Relaxed structures: ScPbIO6

One point defect at a time was put into ScPbIO6: I interstitial; F interstitial; Cu interstitial. The perfect cell has 27 atoms. Its lattice was held, and the atoms relaxed.

A neutral I interstitial in ScPbIO6 (P312), 27-atom cell, spin-polarized, relaxed in r2SCAN (VASP):
28
Lattice="2.6893 -4.658 5.2672 5.3786 0 -5.2672 2.6893 4.658 5.2672" pbc="T T T"
O 7.029 -2.778 -1.419
O 6.299 2.316 -1.017
Pb 7.733 -4.451 -0.002
Pb 5.379 0.131 0
I 2.572 1.935 1.047
O 4.458 2.316 1.017
O 3.004 0.125 1.226
O 3.729 -2.778 1.42
O 8.683 -3.064 1.452
O 6.135 -1.775 1.642
O 6.771 1.487 1.616
I 5.2 -3.127 2.547
Sc 5.549 3.022 2.539
Sc 2.689 -1.331 2.634
Sc 7.898 -1.636 2.728
I 8.246 1.531 2.721
O 7.311 2.883 3.625
O 6.676 -3.171 3.651
O 4.384 -1.869 3.652
O 4.763 1.594 3.814
O 7.576 0.193 3.875
O 2.376 0.125 4.041
I 2.807 1.935 4.219
Pb 5.713 0.207 5.269
O 8.56 0.193 6.66
O 3.684 2.789 6.883
O 3.649 0.046 7.135
O 7.109 0.046 8.666

A neutral I interstitial in ScPbIO6 (P312), 27-atom cell, spin-polarized, relaxed in PBEsol (VASP):
28
Lattice="2.6868 -4.6537 5.2348 5.3736 0 -5.2348 2.6868 4.6537 5.2348" pbc="T T T"
O 7.042 -2.78 -1.416
O 6.275 2.33 -1.024
Pb 5.374 0.137 0.001
I 2.576 1.929 1.025
O 4.472 2.329 1.024
O 3.033 0.111 1.224
O 8.667 -3.06 1.412
O 3.705 -2.78 1.416
O 6.127 -1.764 1.621
O 6.746 1.507 1.589
I 5.192 -3.123 2.546
Sc 2.687 -1.326 2.618
Sc 5.539 3.02 2.553
Sc 7.895 -1.633 2.682
I 8.242 1.531 2.689
O 6.689 -3.146 3.646
O 7.307 2.889 3.614
O 4.371 -1.848 3.656
O 7.578 0.172 3.846
O 4.767 1.593 3.822
O 2.34 0.11 4.011
I 2.798 1.929 4.209
Pb 5.721 0.187 5.247
Pb 10.4 0.186 5.222
O 8.543 0.173 6.623
O 3.689 2.806 6.814
O 3.645 0.036 7.044
O 7.103 0.036 8.66

A neutral F interstitial in ScPbIO6 (P312), 27-atom cell, relaxed in r2SCAN (VASP):
{"group": "R32", "cell": {"a": 9.316, "c": 15.801}, "sites": [["F", "3a", 0, 0, 0], ["I", "9e", 0, 0.6654, 0.5], ["O", "18f", 0.065, 0.8505, 0.573], ["O", "18f", 0.0837, 0.5699, 0.5743], ["O", "18f", 0.0947, 0.8772, 0.2164], ["Pb", "9d", 0, 0.3521, 0], ["Sc", "3b", 0, 0, 0.5], ["Sc", "6c", 0, 0, 0.131]]}

A neutral F interstitial in ScPbIO6 (P312), 27-atom cell, relaxed in PBEsol (VASP):
{"group": "R32", "cell": {"a": 9.307, "c": 15.704}, "sites": [["F", "3a", 0, 0, 0], ["I", "9e", 0, 0.6654, 0.5], ["O", "18f", 0.0658, 0.8525, 0.5737], ["O", "18f", 0.0852, 0.5696, 0.5752], ["O", "18f", 0.0947, 0.8787, 0.2173], ["Pb", "9d", 0, 0.3527, 0], ["Sc", "3b", 0, 0, 0.5], ["Sc", "6c", 0, 0, 0.131]]}

A neutral Cu interstitial in ScPbIO6 (P312), 27-atom cell, spin-polarized, relaxed in r2SCAN (VASP):
28
Lattice="2.6893 -4.658 5.2672 5.3786 0 -5.2672 2.6893 4.658 5.2672" pbc="T T T"
O 2.013 0.128 -1.595
O 7.141 2.901 -1.483
Pb 5.353 -0.02 0.006
O 3.394 0.076 1.435
O 3.856 -3.026 1.507
O 8.657 0.099 1.528
O 6.496 1.678 1.547
O 3.619 2.857 1.528
O 6.206 -1.769 1.631
Sc 2.683 -1.546 2.427
I 5.373 -3.12 2.63
I 2.73 1.576 2.61
I 8.053 1.555 2.589
Sc 5.393 3.113 2.61
Sc 8.071 -1.562 2.792
O 9.64 1.601 3.588
O 6.888 -2.997 3.739
O 4.414 -1.868 3.691
O 7.376 0.194 3.712
O 4.284 1.705 3.691
O 7.212 2.843 3.666
O 2.216 -0.278 3.954
Cu 2.992 -1.378 5.243
Pb 10.728 -0.012 5.213
Pb 5.522 0.082 5.243
O 3.557 -2.6 6.532
O 3.538 2.805 6.747
O 8.757 0.166 6.82

A neutral Cu interstitial in ScPbIO6 (P312), 27-atom cell, spin-polarized, relaxed in PBEsol (VASP):
28
Lattice="2.6868 -4.6537 5.2348 5.3736 0 -5.2348 2.6868 4.6537 5.2348" pbc="T T T"
O 6.961 -3.023 -1.634
O 2.006 0.116 -1.576
O 7.119 2.876 -1.455
Pb 5.357 -0.027 0.002
O 3.363 0.073 1.407
O 3.841 -3.011 1.474
O 8.669 0.09 1.517
O 6.478 1.679 1.528
O 3.618 2.865 1.508
O 6.236 -1.768 1.586
Sc 2.684 -1.55 2.412
I 5.375 -3.123 2.603
I 2.715 1.567 2.593
I 8.044 1.563 2.584
Sc 5.375 3.103 2.593
Sc 8.06 -1.555 2.774
O 6.908 -3.002 3.719
O 4.413 -1.846 3.67
O 7.374 0.178 3.713
O 4.29 1.7 3.679
O 7.184 2.854 3.666
O 2.201 -0.246 3.92
Cu 2.983 -1.381 5.211
Pb 10.716 -0.002 5.185
Pb 5.492 0.068 5.211
O 3.574 -2.625 6.502
O 3.542 2.829 6.703
O 8.75 0.141 6.755
